Hg2Co2OF6 (I41/amd)

The starting structure is that of Hg2Zn2OF6 (Fd-3m), with Zn replaced by Co.

Method
VASP relaxed the atoms and the lattice in PBE+U, with PBE PAW potentials (O, F, Co, Hg), a 520 eV cutoff, Gaussian smearing of 0.05 eV, U = 3.32 eV on Co d and 4×4×4 k-points along the computed cell's own vectors. r2SCAN was run once at that geometry, with no U, from the same starting spins. The spins are collinear and spin–orbit coupling is left out, so no moment has an orbital part. An atom's moment is the part within a sphere round it, so the atoms' moments needn't add up to the cell's. In a test, such moments on V to Ni lay typically 0.2 to 0.4 μB from measured ordered moments. In a test, a search of spin orders like the one below ended with antiparallel spins for three in four known antiferromagnets, and with parallel ones for seven in eight ferromagnets.

Computing times, on virtual CPUs of a shared Intel Xeon server
Method | k-points | Work | Runs | Total CPU time
PBE+U (VASP) | 4×4×4 | 1 cell of 22 atoms, relaxed | 9 | 11 h
r2SCAN (VASP) | 4×4×4 | 1 cell of 22 atoms, fixed geometry | 1 | 16 h
A total includes any relaxation, mostly from another method's geometry, and further runs for band edges, spin states, other properties or references, whose cells and meshes can differ.

In a metal, r2SCAN tends to overstate moments. The PBE+U formation energy is against the pure elements, each relaxed by the same method but with no U on Co. It includes the fitted corrections of Wang et al. (2021) that the Materials Project uses: −0.687 eV for each O, −0.462 eV for each F and −1.638 eV for each Co. In a test on known compounds, such values lay typically 0.05 eV per atom from measured enthalpies, and over 0.18 in one case of ten. It doesn't show whether the crystal is stable against other compounds.

Results
Net spin moment of the 22-atom cell: PBE+U gives 0.00 μB, r2SCAN gives 0.00 μB
Formation energy: PBE+U gives −1.904 eV/atom
Volume: PBE+U gives 13.56 Å³ per atom

In PBE+U the state given has antiparallel spins that cancel, and no gap or one of under 0.1 eV. Its spins started with sizes of 4 μB on Co. The crystal was first relaxed from a start with parallel spins, and two other patterns of signs were then tried at that geometry. The lower lay 655 meV per atom of Co below the first state, so it was relaxed in its turn and is the one given. The first had parallel spins, with a net moment of 12.90 μB for this cell. An order that wasn't tried may lie lower. The relaxation kept the symmetry of the atoms and their starting spins. Any distortions of under 0.02 Å were then averaged out. The crystal started in the space group Fd-3m and ended in I41/amd. That change may belong to this one state at 0 K, and need not be seen in a sample.

Structure
The crystal is tetragonal (I41/amd). Its 22-atom cell in extended XYZ format, in Å:
22
Lattice="0 5.3218 5.3218 5.2679 0 5.3218 5.2679 5.3218 0" pbc="T T T"
O 2.634 2.661 2.661
O 0 0 0
F 7.902 5.859 7.983
F 5.268 3.198 5.322
F 7.902 7.983 5.859
F 5.816 7.983 7.983
F 9.988 7.983 7.983
F 7.902 7.983 10.106
F 7.902 10.106 7.983
F 3.182 5.322 5.322
F 7.354 5.322 5.322
F 5.268 7.445 5.322
F 5.268 5.322 3.198
F 5.268 5.322 7.445
Co 3.951 3.991 6.652
Co 3.951 6.652 3.991
Co 6.585 3.991 3.991
Co 6.585 6.652 6.652
Hg 3.951 3.991 1.33
Hg 3.951 1.33 3.991
Hg 1.317 3.991 3.991
Hg 1.317 1.33 1.33

Spin moments in μB, in the same order of atoms:
PBE+U: 0.00 0.00 0.00 0.00 0.00 −0.05 0.05 0.00 0.00 0.05 −0.05 0.00 0.00 0.00 2.79 2.79 −2.79 −2.79 0.00 0.00 0.00 0.00
r2SCAN: 0.00 0.00 0.00 0.00 0.00 −0.07 0.07 0.00 0.00 0.07 −0.07 0.00 0.00 0.00 2.80 2.80 −2.80 −2.80 0.00 0.00 0.00 0.00